Relaxed structures: TiTaAl4

Films of TiTaAl4 with (010) faces were cut to different thicknesses. Each has the bulk's composition, and bare surfaces. Indices refer to the conventional cell of the ordered crystal (Amm2). The in-plane lattice was held at the bulk's, and all atoms relaxed.

The (010) surface of TiTaAl4 (Amm2), 3.9 Å film, relaxed in PBEsol:
12
Lattice="12.1449 0 0 0 3.9692 0 0 0 14.9491" pbc="T T F"
Al 1.997 1.985 6.425
Ti 3.961 0 6.467
Al 12.123 0 6.523
Al 6.11 1.985 6.453
Al 10.146 1.985 6.546
Ta 8.17 0 6.621
Ta 2.098 0 8.329
Al 6.051 0 8.426
Al 4.073 1.985 8.403
Ti 10.034 0 8.482
Al 0.037 1.985 8.496
Al 8.07 1.985 8.524

The (010) surface of TiTaAl4 (Amm2), 5.8 Å film, relaxed in PBEsol:
18
Lattice="12.1449 0 0 0 3.9692 0 0 0 16.8982" pbc="T T F"
Al 0.008 0 6.439
Al 6.084 1.985 6.394
Al 10.034 1.985 6.417
Al 2.116 1.985 6.477
Ti 4.087 0 6.599
Ta 8.065 0 6.659
Ta 1.897 0 8.449
Al 6.043 0 8.449
Ti 10.218 0 8.449
Al 4.021 1.985 8.449
Al 8.144 1.985 8.449
Al 12.123 1.985 8.449
Ta 8.065 0 10.239
Ti 4.087 0 10.3
Al 2.116 1.985 10.421
Al 0.008 0 10.459
Al 6.084 1.985 10.504
Al 10.034 1.985 10.481

The (010) surface of TiTaAl4 (Amm2), 7.8 Å film, relaxed in PBEsol:
24
Lattice="12.1449 0 0 0 3.9692 0 0 0 18.8472" pbc="T T F"
Al 0.005 0 6.336
Al 2.114 1.985 6.437
Al 6.094 1.985 6.398
Al 10.028 1.985 6.433
Ti 4.092 0 6.624
Ta 8.056 0 6.694
Al 12.117 1.985 8.326
Ta 1.899 0 8.424
Ti 10.233 0 8.449
Al 6.058 0 8.467
Al 4.018 1.985 8.45
Al 8.155 1.985 8.495
Ti 4.161 0 10.399
Ta 7.972 0 10.423
Al 12.13 0 10.38
Al 2.082 1.985 10.352
Al 10.09 1.985 10.397
Al 6.045 1.985 10.521
Ta 1.984 0 12.154
Ti 10.164 0 12.223
Al 0.021 1.985 12.449
Al 3.956 1.985 12.415
Al 8.186 1.985 12.41
Al 6.078 0 12.512

The (010) surface of TiTaAl4 (Amm2), 9.7 Å film, relaxed in PBEsol:
30
Lattice="12.1449 0 0 0 3.9692 0 0 0 20.7963" pbc="T T F"
Al 0.016 0 6.366
Al 2.101 1.985 6.442
Al 6.09 1.985 6.393
Al 10.047 1.985 6.43
Ti 4.076 0 6.613
Ta 8.06 0 6.683
Al 12.125 1.985 8.342
Al 6.045 0 8.423
Al 3.99 1.985 8.447
Ta 1.903 0 8.459
Ti 10.24 0 8.465
Al 8.181 1.985 8.482
Ti 4.191 0 10.398
Ta 7.944 0 10.398
Al 12.139 0 10.398
Al 2.094 1.985 10.398
Al 6.037 1.985 10.398
Al 10.092 1.985 10.398
Ta 1.903 0 12.337
Ti 10.24 0 12.332
Al 3.99 1.985 12.35
Al 8.181 1.985 12.315
Al 6.045 0 12.373
Al 12.125 1.985 12.454
Ta 8.06 0 14.113
Ti 4.076 0 14.184
Al 0.016 0 14.431
Al 2.101 1.985 14.354
Al 6.09 1.985 14.403
Al 10.047 1.985 14.366
